Monoclinic Zr3TaPt2Ge4 from first principles

This crystal was derived from Zr2PtGe2 (C2/m) by replacing 25% of the Zr by Ta in an ordered pattern.

Structure relaxed by r2SCAN in a DFT program. Relaxed separately: the hybrid HSE06 and the machine-learned potential SevenNet-0.

Computing times, on virtual CPUs of a shared AMD EPYC server
Method | k-points | One run
r2SCAN | 9×9×4 | 3.5 min on 1 CPU
r2SCAN+SOC | 9×9×4 | 2.8 min on 4 CPUs
HSE06 | 9×9×4 | 1.8 min on 12 CPUs
SevenNet-0 | n/a | under 1 s on 1 CPU
One run is the wall time to compute the 10-atom cell from scratch, at fixed geometry with those k-points, plus any analysis of its bands, orbitals and charges, which differs between methods.

HSE06 tends to make a metal's bands too wide and its moments too large, so a GGA is often nearer to measurement. The density of states is a broadened average over interpolated bands, and can be 20% or more from the value at the Fermi level itself.

Property | Method and value
Formation energy (eV/atom) | r2SCAN gives −0.767, HSE06 gives −0.845, SevenNet-0 gives −0.732
Volume per atom (Å³) | r2SCAN gives 17.62, HSE06 gives 17.47, SevenNet-0 gives 18.07
Bulk modulus (GPa) | r2SCAN gives 165, SevenNet-0 gives 134
Density of states within 0.4 eV of E_F (states/eV per atom) | r2SCAN gives 0.47, HSE06 gives 0.39
Shear modulus (GPa) | r2SCAN gives 54, SevenNet-0 gives 21
Debye temperature from elasticity (K) | r2SCAN gives 288, SevenNet-0 gives 185

It has no band gap in r2SCAN, and the states at the Fermi level are mainly Zr d and Ta d. It has none in HSE06 either.

At 0 K, PBEsol in a DFT program finds no imaginary vibration at the zone centre.

The crystal is monoclinic (Cm). Its primitive cell in fractional coordinates:
a, b, c = 5.532, 5.532, 9.724 Å; α, β, γ = 114.67°, 114.67°, 41.43°
Ge 0.3642 0.3642 0.9444
Ge 0.6336 0.6336 0.0617
Ge 0.4609 0.4609 0.6072
Ge 0.5396 0.5396 0.3863
Ta 0.0213 0.0213 0.1879
Zr 0.9846 0.9846 0.82
Zr 0.1895 0.1895 0.6043
Zr 0.8068 0.8068 0.3891
Pt 0.2953 0.2953 0.1616
Pt 0.7042 0.7042 0.8376